Relaxed structures: Ag2Cu3NiSn2

One point defect at a time was put into Ag2Cu3NiSn2: Ni vacancy; Cu-on-Ag antisite (next to 2 Ag, 6 Cu and 4 Sn). The perfect cell has 32 atoms. Its lattice was held, and the atoms relaxed.

Ag2Cu3NiSn2 (Pm), relaxed in r2SCAN:
{"group": "Pm", "cell": {"a": 4.795, "b": 4.404, "c": 5.83, "beta": 90.02}, "sites": [["Ag", "1a", 0.6927, 0, 0.499], ["Ag", "1b", 0.8428, 0.5, 0.2329], ["Cu", "1a", 0.1861, 0, 0.2348], ["Cu", "1b", 0.3189, 0.5, 0.994], ["Cu", "1b", 0.8426, 0.5, 0.7662], ["Ni", "1a", 0.1594, 0, 0.7709], ["Sn", "1a", 0.6549, 0, 0.9777], ["Sn", "1b", 0.3025, 0.5, 0.5243]]}

Ag2Cu3NiSn2 (Pm), relaxed in PBEsol:
{"group": "Pm", "cell": {"a": 4.777, "b": 4.384, "c": 5.75, "beta": 90.2}, "sites": [["Ag", "1a", 0.8424, 0, 0.2339], ["Ag", "1b", 0.6914, 0.5, 0.4987], ["Cu", "1a", 0.3175, 0, 0.9971], ["Cu", "1a", 0.8446, 0, 0.7632], ["Cu", "1b", 0.1831, 0.5, 0.2371], ["Ni", "1b", 0.159, 0.5, 0.7686], ["Sn", "1a", 0.3084, 0, 0.5226], ["Sn", "1b", 0.6537, 0.5, 0.9789]]}

A neutral Ni vacancy in Ag2Cu3NiSn2 (Pm), 32-atom cell, relaxed in r2SCAN:
31
Lattice="4.7939 4.4041 5.8291 -4.7939 4.4041 -5.8291 -4.7954 -4.4041 5.8308" pbc="T T T"
Cu -3.886 4.404 -4.528
Sn -3.346 2.188 -2.778
Cu -5.55 2.183 -1.362
Sn -1.764 4.404 -0.121
Cu -3.244 2.156 -0.023
Ag -5.528 2.221 1.339
Cu 0.875 4.404 1.334
Cu -3.886 0 1.365
Ag -0.764 2.206 1.361
Ag -0.764 6.602 1.361
Cu -3.864 4.404 1.551
Ag -6.282 0 2.89
Ag -1.451 4.404 2.92
Ag -1.303 0 2.958
Sn -3.329 -2.14 3.07
Sn -3.329 2.14 3.07
Sn 1.448 2.216 3.051
Cu -5.595 -2.171 4.446
Cu -5.595 2.171 4.446
Ni -4.014 4.404 4.417
Ni -4.1 0 4.532
Cu -0.756 2.221 4.467
Ni 0.764 4.404 4.534
Sn -1.673 0 5.686
Sn -1.668 4.404 5.706
Sn 3.199 4.404 5.69
Cu -3.3 -2.196 5.78
Cu -3.3 2.196 5.78
Cu 1.55 2.249 5.806
Ag -0.734 2.184 7.168
Ag -1.505 0 8.72

A neutral Ni vacancy in Ag2Cu3NiSn2 (Pm), 32-atom cell, relaxed in PBEsol:
31
Lattice="4.7668 4.3841 5.7413 -4.7668 4.3841 -5.7413 -4.7867 -4.3841 5.7581" pbc="T T T"
Cu -3.88 4.384 -4.458
Sn -3.309 2.197 -2.737
Cu -5.517 2.171 -1.346
Sn -1.766 4.384 -0.119
Cu -3.246 2.15 0.005
Ag -5.522 2.207 1.346
Ag -0.762 2.199 1.342
Cu 0.864 4.384 1.327
Ag -0.762 6.57 1.342
Cu -3.892 0 1.372
Cu -3.881 4.384 1.527
Ag -6.26 0 2.861
Ag -1.322 0 2.91
Ag -1.459 4.384 2.872
Sn -3.291 -2.137 3.02
Sn -3.291 2.137 3.02
Sn 1.458 2.187 3.004
Cu -5.561 -2.165 4.379
Cu -5.561 2.165 4.379
Cu -0.75 2.213 4.395
Ni -4.015 4.384 4.357
Ni -4.076 0 4.455
Ni 0.752 4.384 4.45
Sn -1.661 0 5.617
Sn -1.673 4.384 5.633
Sn 3.16 4.384 5.615
Cu -3.294 -2.183 5.723
Cu -3.294 2.183 5.723
Cu 1.52 2.234 5.746
Ag -0.755 2.177 7.087
Ag -1.529 0 8.605

A neutral Cu-on-Ag antisite (next to 2 Ag, 6 Cu and 4 Sn) in Ag2Cu3NiSn2 (Pm), 32-atom cell, relaxed in r2SCAN:
32
Lattice="4.7939 4.4041 5.8291 -4.7939 4.4041 -5.8291 -4.7954 -4.4041 5.8308" pbc="T T T"
Cu -3.904 4.404 -4.389
Sn -3.241 2.202 -2.786
Cu -5.532 2.202 -1.445
Ni -4.021 4.408 -1.437
Cu -3.29 2.202 -0.085
Sn -1.676 4.405 -0.145
Cu -5.485 2.202 1.124
Cu -3.96 0.059 1.256
Ag -0.75 2.202 1.279
Cu -3.96 4.345 1.256
Cu 0.89 4.405 1.44
Ag -0.77 6.606 1.496
Ag -1.563 0.102 2.924
Ag -6.166 0.195 2.871
Ag -1.563 4.302 2.924
Sn -3.548 2.202 2.99
Sn -3.312 -2.202 3.078
Sn 1.4 2.202 3.051
Cu -5.549 -2.202 4.402
Ni 0.773 4.4 4.392
Ni -4.022 0.005 4.596
Cu -0.756 2.202 4.567
Ni -4.022 4.399 4.596
Cu -5.507 2.202 4.667
Sn -1.623 -0.033 5.736
Sn -1.623 4.437 5.736
Sn 3.118 4.403 5.684
Cu -3.213 -2.202 5.827
Cu 1.514 2.202 5.831
Cu -3.235 2.202 5.861
Ag -0.761 2.202 7.296
Ag -1.372 -0.195 8.7

A neutral Cu-on-Ag antisite (next to 2 Ag, 6 Cu and 4 Sn) in Ag2Cu3NiSn2 (Pm), 32-atom cell, relaxed in PBEsol:
32
Lattice="4.7668 4.3841 5.7413 -4.7668 4.3841 -5.7413 -4.7867 -4.3841 5.7581" pbc="T T T"
Cu -3.895 4.381 -4.319
Sn -3.212 2.192 -2.739
Cu -5.5 2.192 -1.401
Ni -4.005 4.388 -1.412
Sn -1.669 4.382 -0.125
Cu -3.299 2.192 -0.028
Cu -5.499 2.192 1.185
Cu -3.952 0.046 1.276
Ag -0.758 2.192 1.312
Cu -3.952 4.338 1.276
Cu 0.872 4.387 1.422
Ag -0.754 6.576 1.446
Ag -6.163 0.14 2.846
Ag -1.555 0.063 2.882
Ag -1.555 4.322 2.882
Sn -3.296 -2.192 3.021
Sn -3.475 2.192 2.955
Sn 1.46 2.192 2.989
Ni 0.762 4.38 4.329
Cu -5.519 -2.192 4.368
Cu -0.764 2.192 4.429
Ni -4.015 0.001 4.514
Cu -5.515 2.192 4.542
Ni -4.015 4.383 4.514
Sn 3.097 4.386 5.616
Sn -1.631 -0.032 5.662
Cu 1.492 2.192 5.739
Sn -1.631 4.417 5.662
Cu -3.228 -2.192 5.776
Cu -3.244 2.192 5.768
Ag -0.771 2.192 7.157
Ag -1.397 -0.14 8.588
